Computed properties of Li2GeTe3 (Imm2)

This crystal was derived from Cu2GeTe3 (Imm2) by replacing Cu by Li.

How was it computed?
We optimised the atoms and lattice with plane-wave r2SCAN in VASP, keeping the symmetry. We then ran the hybrid HSE06 (VASP) on the result. For comparison we relaxed it with PBEsol (VASP) and the machine-learned potential PET-OMat-S.

Computing times, on virtual CPUs of a shared Intel Xeon server
Method | k-points | One run
r2SCAN (VASP) | 9×9×9 | not given
r2SCAN (GPAW) | 9×9×9 | 4.9 min on 8 CPUs
PBEsol (VASP) | 9×9×9 | not given
HSE06 (VASP) | 5×5×5 | not given
PET-OMat-S | n/a | under 1 s on 1 CPU
One run is the wall time to compute the 6-atom cell from scratch, at fixed geometry with those k-points, plus any analysis of its bands, orbitals and charges, which differs between methods.

Spin-orbit coupling is left out of the properties listed below, though the crystal holds Te.

Where are the atoms?
data_Li2GeTe3
_symmetry_space_group_name_H-M 'Imm2'
_symmetry_Int_Tables_number 44
_cell_length_a 4.29
_cell_length_b 13.177
_cell_length_c 6.439
_cell_angle_alpha 90
_cell_angle_beta 90
_cell_angle_gamma 90
loop_
_atom_site_label
_atom_site_fract_x
_atom_site_fract_y
_atom_site_fract_z
Li1 0 0.3348 0.0009
Ge1 0 0 0.0367
Te1 0 0.5 0.2775
Te2 0 0.1636 0.2454

Li has 4 Te at 2.70 to 2.81 Å; Ge has 4 Te at 2.54 to 2.72 Å.

What does the calculation predict?
Band gap (eV): r2SCAN gives 0.15, HSE06 gives 0.62, PBEsol gives 0.00
Formation energy (eV/atom): r2SCAN gives −0.609, PBEsol gives −0.456, PET-OMat-S gives −0.519
Volume per atom (Å³): r2SCAN gives 30.33, PBEsol gives 29.47, PET-OMat-S gives 31.05
Bulk modulus (GPa): PET-OMat-S gives 22

What is known of its stability?
At 0 K, PET-OMat-S finds no imaginary vibration in a supercell of 24 atoms.